Relaxed structures: BeS

In BeS, one Be atom in 16 was replaced by Sb, Au or Bi. All runs used one cell of 32 atoms, in which the atoms and the lattice relaxed.

BeS (F-43m), relaxed in SG4 (VASP):
{"group": "F-43m", "cell": {"a": 4.824}, "sites": [["Be", "4a", 0, 0, 0], ["S", "4d", 0.25, 0.25, 0.75]]}

Sb substituting for Be in BeS (F-43m), 1 in 16, spin-polarized, relaxed in r2SCAN (VASP):
{"group": "I-43m", "cell": {"a": 9.935}, "sites": [["Be", "6b", 0, 0, 0.5], ["Be", "24g", 0.002, 0.2568, 0.2568], ["S", "8c", 0.1519, 0.1519, 0.1519], ["S", "24g", 0.1207, 0.1207, 0.626], ["Sb", "2a", 0, 0, 0]]}

Sb substituting for Be in BeS (F-43m), 1 in 16, spin-polarized, relaxed in PBEsol (Quantum ESPRESSO):
{"group": "I-43m", "cell": {"a": 9.852}, "sites": [["Be", "6b", 0, 0, 0.5], ["Be", "24g", 0.0009, 0.2568, 0.2568], ["S", "8c", 0.1522, 0.1522, 0.1522], ["S", "24g", 0.1209, 0.1209, 0.6259], ["Sb", "2a", 0, 0, 0]]}

Au substituting for Be in BeS (F-43m), 1 in 16, relaxed in r2SCAN (VASP):
{"group": "I-43m", "cell": {"a": 9.843}, "sites": [["Au", "2a", 0, 0, 0], ["Be", "6b", 0, 0, 0.5], ["Be", "24g", 0.0013, 0.2534, 0.2534], ["S", "8c", 0.1404, 0.1404, 0.1404], ["S", "24g", 0.1225, 0.1225, 0.6258]]}

Au substituting for Be in BeS (F-43m), 1 in 16, relaxed in PBEsol (Quantum ESPRESSO):
{"group": "I-43m", "cell": {"a": 9.767}, "sites": [["Au", "2a", 0, 0, 0], ["Be", "6b", 0, 0, 0.5], ["Be", "24g", 0.0009, 0.2535, 0.2535], ["S", "8c", 0.1404, 0.1404, 0.1404], ["S", "24g", 0.1225, 0.1225, 0.6257]]}

Au substituting for Be in BeS (F-43m), 1 in 16, relaxed in SG4 (VASP):
{"group": "I-43m", "cell": {"a": 9.741}, "sites": [["Au", "2a", 0, 0, 0], ["Be", "6b", 0, 0, 0.5], ["Be", "24g", 0.0008, 0.2535, 0.2535], ["S", "8c", 0.1406, 0.1406, 0.1406], ["S", "24g", 0.1225, 0.1225, 0.6258]]}

Bi substituting for Be in BeS (F-43m), 1 in 16, spin-polarized, relaxed in r2SCAN (VASP):
{"group": "I-43m", "cell": {"a": 9.952}, "sites": [["Be", "6b", 0, 0, 0.5], ["Be", "24g", 0.0024, 0.2573, 0.2573], ["Bi", "2a", 0, 0, 0], ["S", "8c", 0.1538, 0.1538, 0.1538], ["S", "24g", 0.1203, 0.1203, 0.6261]]}

Bi substituting for Be in BeS (F-43m), 1 in 16, spin-polarized, relaxed in PBEsol (Quantum ESPRESSO):
{"group": "I-43m", "cell": {"a": 9.87}, "sites": [["Be", "6b", 0, 0, 0.5], ["Be", "24g", 0.0012, 0.2573, 0.2573], ["Bi", "2a", 0, 0, 0], ["S", "8c", 0.1542, 0.1542, 0.1542], ["S", "24g", 0.1205, 0.1205, 0.626]]}
